Relaxed structures: TaNb2N3

In TaNb2N3, every N atom was replaced by C or P. Each began in the structure of TaNb2N3, and the atoms and the lattice relaxed within its symmetry.

TaNb2N3 (P2/m), unstable to distortion according to a learned potential, relaxed in r2SCAN:
{"group": "P2/m", "cell": {"a": 5.414, "b": 3.109, "c": 7.64, "beta": 90.13}, "sites": [["N", "1f", 0, 0.5, 0.5], ["N", "1g", 0.5, 0, 0.5], ["N", "2m", 0.1796, 0, 0.1707], ["N", "2n", 0.3466, 0.5, 0.8285], ["Nb", "1b", 0, 0.5, 0], ["Nb", "1d", 0.5, 0, 0], ["Nb", "2m", 0.1611, 0, 0.6745], ["Ta", "2n", 0.3216, 0.5, 0.3427]]}

TaNb2N3 (P2/m), unstable to distortion according to a learned potential, relaxed in PBEsol:
{"group": "P2/m", "cell": {"a": 5.362, "b": 3.093, "c": 7.597, "beta": 90.1}, "sites": [["N", "1f", 0, 0.5, 0.5], ["N", "1g", 0.5, 0, 0.5], ["N", "2m", 0.1728, 0, 0.1703], ["N", "2n", 0.3401, 0.5, 0.8311], ["Nb", "1b", 0, 0.5, 0], ["Nb", "1d", 0.5, 0, 0], ["Nb", "2m", 0.1653, 0, 0.6697], ["Ta", "2n", 0.3298, 0.5, 0.338]]}

TaNb2P3 (P2/m), unstable to distortion according to a learned potential, relaxed in PBEsol:
{"group": "P2/m", "cell": {"a": 6.198, "b": 3.548, "c": 8.688, "beta": 90.09}, "sites": [["Nb", "1b", 0, 0.5, 0], ["Nb", "1d", 0.5, 0, 0], ["Nb", "2m", 0.1309, 0, 0.669], ["P", "1f", 0, 0.5, 0.5], ["P", "1g", 0.5, 0, 0.5], ["P", "2m", 0.1725, 0, 0.1569], ["P", "2n", 0.3377, 0.5, 0.8229], ["Ta", "2n", 0.3137, 0.5, 0.3256]]}

TaNb2C3 (P2/m), held on the lattice of TaNb2N3, relaxed in r2SCAN:
{"group": "P2/m", "cell": {"a": 5.415, "b": 3.109, "c": 7.639, "beta": 90.13}, "sites": [["C", "1f", 0, 0.5, 0.5], ["C", "1g", 0.5, 0, 0.5], ["C", "2m", 0.1692, 0, 0.1682], ["C", "2n", 0.3358, 0.5, 0.8323], ["Nb", "1b", 0, 0.5, 0], ["Nb", "1d", 0.5, 0, 0], ["Nb", "2m", 0.1648, 0, 0.6684], ["Ta", "2n", 0.3323, 0.5, 0.3342]]}

TaNb2C3 (P2/m), held on the lattice of TaNb2N3, relaxed in PBEsol:
{"group": "P2/m", "cell": {"a": 5.361, "b": 3.093, "c": 7.597, "beta": 90.1}, "sites": [["C", "1f", 0, 0.5, 0.5], ["C", "1g", 0.5, 0, 0.5], ["C", "2m", 0.1685, 0, 0.1677], ["C", "2n", 0.3351, 0.5, 0.8327], ["Nb", "1b", 0, 0.5, 0], ["Nb", "1d", 0.5, 0, 0], ["Nb", "2m", 0.1653, 0, 0.668], ["Ta", "2n", 0.3326, 0.5, 0.3339]]}
